Relaxed structures: SrMg2N2

Superlattices of SrMg2N2 and SrZn2N2 were built with (11-20) interfaces. Each has n planes of Mg and then n of Zn, and n was varied. Indices refer to the conventional cell of the ordered crystal (P-3m1). Each stands free: its atoms and lattice relaxed, so the two kinds of layer share one in-plane lattice. The two pure crystals are given unstrained, in the same structure.

SrZn2N2 (P-3m1), relaxed in PBE (Quantum ESPRESSO):
{"group": "P-3m1", "cell": {"a": 3.563, "c": 6.266}, "sites": [["N", "2d", "1/3", "2/3", 0.7743], ["Sr", "1b", 0, 0, 0.5], ["Zn", "2d", "1/3", "2/3", 0.1295]]}
